Relaxed structures: BiSbSeTe2

In BiSbSeTe2, a fraction x of the Se atoms was replaced by S. Every composition used one cell of 10 atoms with 2 of these sites, and the atoms and the lattice relaxed.

BiSbSeTe2 (Cm), relaxed in r2SCAN (VASP):
{"group": "Cm", "cell": {"a": 21.358, "b": 4.278, "c": 7.426, "beta": 97.59}, "sites": [["Bi", "2a", 0.0901, 0.5, 0.2129], ["Bi", "2a", 0.4171, 0.5, 0.3104], ["Sb", "2a", 0.098, 0, 0.6857], ["Sb", "2a", 0.3993, 0, 0.7982], ["Se", "2a", 0.0036, 0.5, 0.4966], ["Se", "2a", 0.1661, 0, 0.4057], ["Te", "2a", 0.0007, 0, 0.9946], ["Te", "2a", 0.1735, 0.5, 0.886], ["Te", "2a", 0.3222, 0.5, 0.6042], ["Te", "2a", 0.3295, 0, 0.1056]]}

Bi2Sb2SeSTe4 (Cm), relaxed in r2SCAN (VASP):
{"group": "Cm", "cell": {"a": 21.405, "b": 4.262, "c": 7.392, "beta": 98.15}, "sites": [["Bi", "2a", 0.0907, 0.5, 0.2178], ["Bi", "2a", 0.4185, 0.5, 0.3081], ["S", "2a", 0.1592, 0, 0.4113], ["Sb", "2a", 0.1003, 0, 0.6833], ["Sb", "2a", 0.398, 0, 0.7955], ["Se", "2a", 0.0044, 0.5, 0.4968], ["Te", "2a", 0.0022, 0, 0.9968], ["Te", "2a", 0.1754, 0.5, 0.8883], ["Te", "2a", 0.3216, 0.5, 0.5991], ["Te", "2a", 0.3296, 0, 0.1031]]}

Bi2Sb2SeSTe4 (Cm), relaxed in PBEsol (VASP):
{"group": "Cm", "cell": {"a": 20.018, "b": 4.224, "c": 7.298, "beta": 98.07}, "sites": [["Bi", "2a", 0.0879, 0, 0.6911], ["Bi", "2a", 0.4022, 0, 0.782], ["S", "2a", 0.3304, 0.5, 0.5907], ["Sb", "2a", 0.103, 0.5, 0.209], ["Sb", "2a", 0.3988, 0.5, 0.3166], ["Se", "2a", 0.4959, 0, 0.4935], ["Te", "2a", 0.1805, 0.5, 0.8972], ["Te", "2a", 0.1885, 0, 0.4042], ["Te", "2a", 0.3155, 0, 0.1084], ["Te", "2a", 0.4973, 0.5, 0.0073]]}

BiSbSTe2 (Cm), relaxed in r2SCAN (VASP):
{"group": "Cm", "cell": {"a": 21.312, "b": 4.238, "c": 7.381, "beta": 98.68}, "sites": [["Bi", "2a", 0.0775, 0, 0.6855], ["Bi", "2a", 0.4105, 0, 0.7769], ["S", "2a", 0.3408, 0.5, 0.5842], ["S", "2a", 0.4933, 0, 0.5165], ["Sb", "2a", 0.1034, 0.5, 0.2055], ["Sb", "2a", 0.4017, 0.5, 0.3175], ["Te", "2a", 0.168, 0.5, 0.8929], ["Te", "2a", 0.1801, 0, 0.4048], ["Te", "2a", 0.3262, 0, 0.1126], ["Te", "2a", 0.4987, 0.5, 0.0035]]}

BiSbSTe2 (Cm), relaxed in PBEsol (VASP):
{"group": "Cm", "cell": {"a": 19.911, "b": 4.198, "c": 7.259, "beta": 98.43}, "sites": [["Bi", "2a", 0.0834, 0, 0.6816], ["Bi", "2a", 0.4034, 0, 0.7787], ["S", "2a", 0.3301, 0.5, 0.5886], ["S", "2a", 0.4934, 0, 0.5018], ["Sb", "2a", 0.1041, 0.5, 0.2099], ["Sb", "2a", 0.4018, 0.5, 0.3203], ["Te", "2a", 0.1775, 0.5, 0.8923], ["Te", "2a", 0.1903, 0, 0.4079], ["Te", "2a", 0.3177, 0, 0.1107], ["Te", "2a", 0.4983, 0.5, 0.0084]]}
